Relaxed structures: AgAl4

In AgAl4, every Ag atom was replaced by Ni, Cu or Pt. Each began in the structure of AgAl4, and the atoms and the lattice relaxed within its symmetry.

AgAl4 (R-3m), relaxed in BEEF-vdW (VASP):
{"group": "R-3m", "cell": {"a": 2.91, "c": 34.214}, "sites": [["Ag", "3a", 0, 0, 0], ["Al", "6c", 0, 0, 0.1995], ["Al", "6c", 0, 0, 0.4011]]}

AgAl4 (R-3m), relaxed in rev-vdW-DF2 (VASP):
{"group": "R-3m", "cell": {"a": 2.908, "c": 33.909}, "sites": [["Ag", "3a", 0, 0, 0], ["Al", "6c", 0, 0, 0.1999], ["Al", "6c", 0, 0, 0.3999]]}

AgAl4 (R-3m), relaxed in r2SCAN+SOC (our DFT code):
{"group": "R-3m", "cell": {"a": 2.873, "c": 33.971}, "sites": [["Ag", "3a", 0, 0, 0], ["Al", "6c", 0, 0, 0.1998], ["Al", "6c", 0, 0, 0.4002]]}

NiAl4 (R-3m), relaxed in r2SCAN (our DFT code):
{"group": "R-3m", "cell": {"a": 2.788, "c": 32.25}, "sites": [["Al", "6c", 0, 0, 0.203], ["Al", "6c", 0, 0, 0.3909], ["Ni", "3a", 0, 0, 0]]}

NiAl4 (R-3m), relaxed in PBEsol (our DFT code):
{"group": "R-3m", "cell": {"a": 2.796, "c": 32.333}, "sites": [["Al", "6c", 0, 0, 0.2032], ["Al", "6c", 0, 0, 0.3904], ["Ni", "3a", 0, 0, 0]]}

NiAl4 (R-3m), relaxed in BEEF-vdW (VASP):
{"group": "R-3m", "cell": {"a": 2.815, "c": 32.468}, "sites": [["Al", "6c", 0, 0, 0.2029], ["Al", "6c", 0, 0, 0.3913], ["Ni", "3a", 0, 0, 0]]}

NiAl4 (R-3m), relaxed in rev-vdW-DF2 (VASP):
{"group": "R-3m", "cell": {"a": 2.816, "c": 32.433}, "sites": [["Al", "6c", 0, 0, 0.2033], ["Al", "6c", 0, 0, 0.3904], ["Ni", "3a", 0, 0, 0]]}

NiAl4 (R-3m), relaxed in r2SCAN+SOC (our DFT code):
{"group": "R-3m", "cell": {"a": 2.788, "c": 32.249}, "sites": [["Al", "6c", 0, 0, 0.203], ["Al", "6c", 0, 0, 0.3909], ["Ni", "3a", 0, 0, 0]]}

CuAl4 (R-3m), relaxed in BEEF-vdW (VASP):
{"group": "R-3m", "cell": {"a": 2.815, "c": 33.561}, "sites": [["Al", "6c", 0, 0, 0.2018], ["Al", "6c", 0, 0, 0.395], ["Cu", "3a", 0, 0, 0]]}

CuAl4 (R-3m), relaxed in rev-vdW-DF2 (VASP):
{"group": "R-3m", "cell": {"a": 2.811, "c": 33.589}, "sites": [["Al", "6c", 0, 0, 0.2023], ["Al", "6c", 0, 0, 0.3938], ["Cu", "3a", 0, 0, 0]]}

CuAl4 (R-3m), relaxed in r2SCAN+SOC (our DFT code):
{"group": "R-3m", "cell": {"a": 2.787, "c": 33.258}, "sites": [["Al", "6c", 0, 0, 0.202], ["Al", "6c", 0, 0, 0.3943], ["Cu", "3a", 0, 0, 0]]}

PtAl4 (R-3m), relaxed in PBEsol (our DFT code):
{"group": "R-3m", "cell": {"a": 2.917, "c": 31.969}, "sites": [["Al", "6c", 0, 0, 0.2013], ["Al", "6c", 0, 0, 0.3954], ["Pt", "3a", 0, 0, 0]]}

PtAl4 (R-3m), relaxed in BEEF-vdW (VASP):
{"group": "R-3m", "cell": {"a": 2.956, "c": 31.902}, "sites": [["Al", "6c", 0, 0, 0.201], ["Al", "6c", 0, 0, 0.3961], ["Pt", "3a", 0, 0, 0]]}

PtAl4 (R-3m), relaxed in rev-vdW-DF2 (VASP):
{"group": "R-3m", "cell": {"a": 2.968, "c": 31.594}, "sites": [["Al", "6c", 0, 0, 0.2012], ["Al", "6c", 0, 0, 0.3955], ["Pt", "3a", 0, 0, 0]]}

PtAl4 (R-3m), relaxed in r2SCAN+SOC (our DFT code):
{"group": "R-3m", "cell": {"a": 2.907, "c": 32.029}, "sites": [["Al", "6c", 0, 0, 0.2012], ["Al", "6c", 0, 0, 0.3956], ["Pt", "3a", 0, 0, 0]]}

CuAl4 (R-3m), held on the lattice of AgAl4, relaxed in r2SCAN (our DFT code):
{"group": "R-3m", "cell": {"a": 2.874, "c": 33.964}, "sites": [["Al", "6c", 0, 0, 0.2023], ["Al", "6c", 0, 0, 0.3935], ["Cu", "3a", 0, 0, 0]]}

CuAl4 (R-3m), held on the lattice of AgAl4, relaxed in PBEsol (our DFT code):
{"group": "R-3m", "cell": {"a": 2.884, "c": 33.777}, "sites": [["Al", "6c", 0, 0, 0.2026], ["Al", "6c", 0, 0, 0.3928], ["Cu", "3a", 0, 0, 0]]}

CuAl4 (R-3m), held on the lattice of AgAl4, relaxed in BEEF-vdW (VASP):
{"group": "R-3m", "cell": {"a": 2.91, "c": 34.215}, "sites": [["Al", "6c", 0, 0, 0.202], ["Al", "6c", 0, 0, 0.3945], ["Cu", "3a", 0, 0, 0]]}

CuAl4 (R-3m), held on the lattice of AgAl4, relaxed in rev-vdW-DF2 (VASP):
{"group": "R-3m", "cell": {"a": 2.908, "c": 33.908}, "sites": [["Al", "6c", 0, 0, 0.2026], ["Al", "6c", 0, 0, 0.3931], ["Cu", "3a", 0, 0, 0]]}

CuAl4 (R-3m), held on the lattice of AgAl4, relaxed in r2SCAN+SOC (our DFT code):
{"group": "R-3m", "cell": {"a": 2.873, "c": 33.974}, "sites": [["Al", "6c", 0, 0, 0.2023], ["Al", "6c", 0, 0, 0.3935], ["Cu", "3a", 0, 0, 0]]}
